Relaxed structures: Ti5Se4

In Ti5Se4, one Ti atom in 15 (7-fold site) was replaced by W or Pb. All runs used one cell of 27 atoms, in which the atoms and the lattice relaxed.

W substituting for Ti (7-fold site) in Ti5Se4 (I4/m), 1 in 15, relaxed in r2SCAN:
27
Lattice="4.8115 -4.8866 -5.2087 4.7833 4.8584 -5.2087 4.7833 4.8584 5.2087" pbc="T T T"
Se 6.999 -0.609 -6.945
Ti 9.606 -0.013 -6.945
Se 9.034 2.614 -6.945
Ti 10.879 1.867 -5.256
Ti 7.724 1.219 -5.219
Se 5.343 2.178 -5.207
Se 11.691 4.293 -5.217
Se 6.907 -0.566 -3.464
Se 9.037 2.579 -3.478
Ti 3.536 2.993 -3.534
Ti 6.663 3.621 -3.485
Ti 12.508 6.078 -3.462
Ti 6.096 -2.992 -3.425
Ti 1.859 -1.265 -1.736
Ti 7.704 1.2 -1.736
Ti 10.837 1.856 -1.736
Se 5.334 2.262 -1.736
Se 7.452 5.387 -1.736
W 8.364 7.913 -1.736
Se 2.613 0.562 -0.004
Se 9.037 2.579 0.005
Ti 6.663 3.621 0.012
Ti 3.536 2.993 0.061
Se 5.343 2.178 1.734
Se 7.397 5.42 1.74
Ti 4.768 4.841 1.76
Ti 4.768 4.841 5.185

W substituting for Ti (7-fold site) in Ti5Se4 (I4/m), 1 in 15, relaxed in PBEsol:
27
Lattice="4.7761 -4.8324 -5.1131 4.7476 4.804 -5.1131 4.7476 4.804 5.1131" pbc="T T T"
Se 6.926 -0.582 -6.818
Ti 9.531 -0.017 -6.818
Se 8.983 2.607 -6.818
Ti 10.794 1.845 -5.151
Ti 7.666 1.216 -5.12
Se 5.29 2.133 -5.109
Se 11.593 4.255 -5.119
Ti 3.507 2.956 -3.457
Ti 6.046 -2.959 -3.371
Se 6.845 -0.549 -3.403
Se 8.987 2.579 -3.413
Ti 6.615 3.565 -3.418
Ti 12.414 6.02 -3.402
Ti 1.851 -1.258 -1.704
Ti 7.649 1.206 -1.704
Ti 10.764 1.836 -1.704
Se 5.277 2.208 -1.704
Se 7.401 5.317 -1.704
W 8.29 7.811 -1.704
Se 2.613 0.54 -0.005
Se 8.987 2.579 0.004
Ti 3.507 2.956 0.048
Ti 6.615 3.565 0.009
Se 5.29 2.133 1.7
Ti 4.735 4.792 1.721
Se 7.36 5.344 1.709
Ti 4.735 4.792 5.097

W substituting for Ti (7-fold site) in Ti5Se4 (I4/m), 1 in 15, relaxed in HSE06:
27
Lattice="4.7779 -4.8507 -5.1617 4.7508 4.8236 -5.1617 4.7508 4.8236 5.1617" pbc="T T T"
Se 6.941 -0.58 -6.882
Ti 9.54 -0.009 -6.882
Se 8.995 2.61 -6.882
Ti 7.668 1.241 -5.173
Ti 10.829 1.858 -5.203
Se 5.289 2.153 -5.155
Se 11.602 4.281 -5.179
Ti 3.481 2.97 -3.506
Ti 6.078 -2.966 -3.4
Se 6.851 -0.542 -3.423
Se 8.995 2.57 -3.444
Ti 6.623 3.572 -3.447
Ti 12.419 6.065 -3.43
Ti 1.853 -1.286 -1.721
Ti 7.639 1.223 -1.721
Ti 10.793 1.845 -1.721
Se 5.273 2.242 -1.721
Se 7.413 5.33 -1.721
W 8.283 7.834 -1.721
Se 2.606 0.535 -0.004
Se 8.995 2.57 0.002
Ti 6.623 3.572 0.006
Ti 3.481 2.97 0.065
Se 5.289 2.153 1.714
Se 7.356 5.359 1.724
Ti 4.734 4.804 1.751
Ti 4.734 4.804 5.131

Pb substituting for Ti (7-fold site) in Ti5Se4 (I4/m), 1 in 15, relaxed in r2SCAN:
27
Lattice="4.8384 -5.0256 -5.3316 4.7683 4.956 -5.3316 4.7683 4.956 5.3316" pbc="T T T"
Se 7.02 -0.673 -7.109
Se 9.059 2.601 -7.109
Ti 7.772 1.218 -5.368
Ti 10.865 1.842 -5.364
Ti 14.349 4.861 -5.324
Se 5.477 2.307 -5.231
Se 11.561 4.503 -5.117
Se 6.792 -0.453 -3.769
Ti 9.58 -0.095 -3.562
Se 9.053 2.542 -3.553
Ti 3.513 3.049 -3.567
Ti 6.711 3.658 -3.555
Ti 6.097 -3.114 -3.522
Ti 12.54 6.174 -3.518
Ti 1.916 -1.283 -1.777
Ti 7.688 1.207 -1.777
Ti 10.853 1.8 -1.777
Se 5.342 2.311 -1.777
Ti 4.786 4.949 -1.777
Se 7.387 5.243 -1.777
Pb 8.131 8.102 -1.777
Se 2.618 0.576 0.006
Se 9.053 2.542 -0.002
Ti 3.513 3.049 0.012
Ti 6.711 3.658 0
Se 5.477 2.307 1.677
Se 7.387 5.532 1.771

Pb substituting for Ti (7-fold site) in Ti5Se4 (I4/m), 1 in 15, relaxed in PBEsol:
27
Lattice="4.8062 -4.9532 -5.2403 4.7296 4.8779 -5.2403 4.7296 4.8779 5.2403" pbc="T T T"
Se 6.951 -0.639 -6.987
Se 9.016 2.588 -6.987
Ti 7.709 1.22 -5.278
Ti 10.785 1.808 -5.265
Ti 14.242 4.782 -5.217
Se 5.397 2.224 -5.135
Se 11.464 4.43 -5.023
Se 6.735 -0.447 -3.711
Ti 6.056 -3.07 -3.469
Ti 9.512 -0.096 -3.517
Se 9.003 2.529 -3.49
Ti 3.495 3.001 -3.48
Ti 6.659 3.582 -3.511
Ti 12.438 6.097 -3.455
Ti 1.897 -1.298 -1.747
Ti 7.635 1.189 -1.747
Ti 10.773 1.775 -1.747
Se 5.296 2.246 -1.747
Ti 4.749 4.872 -1.747
Se 7.335 5.158 -1.747
Pb 8.07 7.97 -1.747
Se 2.608 0.55 -0.003
Se 9.003 2.529 -0.003
Ti 3.495 3.001 -0.014
Ti 6.659 3.582 0.018
Se 5.397 2.224 1.642
Se 7.337 5.428 1.749

Pb substituting for Ti (7-fold site) in Ti5Se4 (I4/m), 1 in 15, relaxed in HSE06:
27
Lattice="4.813 -4.9766 -5.2728 4.7569 4.9209 -5.2728 4.7569 4.9209 5.2728" pbc="T T T"
Se 6.994 -0.634 -7.03
Se 9.05 2.601 -7.03
Ti 7.749 1.254 -5.304
Ti 10.845 1.863 -5.291
Se 5.438 2.269 -5.161
Se 11.517 4.501 -5.06
Se 6.76 -0.42 -3.728
Ti 6.088 -3.058 -3.497
Se 9.048 2.551 -3.511
Ti 3.469 3.015 -3.547
Ti 6.688 3.603 -3.51
Ti 12.506 6.175 -3.484
Ti 1.898 -1.313 -1.758
Ti 7.662 1.244 -1.758
Ti 10.847 1.813 -1.758
Se 5.298 2.284 -1.758
Ti 4.773 4.909 -1.758
Se 7.353 5.198 -1.758
Pb 8.109 8.052 -1.758
Se 2.614 0.544 0.003
Se 9.048 2.551 -0.005
Ti 3.469 3.015 0.032
Ti 6.688 3.603 -0.005
Ti 9.49 9.817 -0.004
Se 5.438 2.269 1.646
Ti 4.733 4.896 1.762
Se 7.371 5.465 1.754
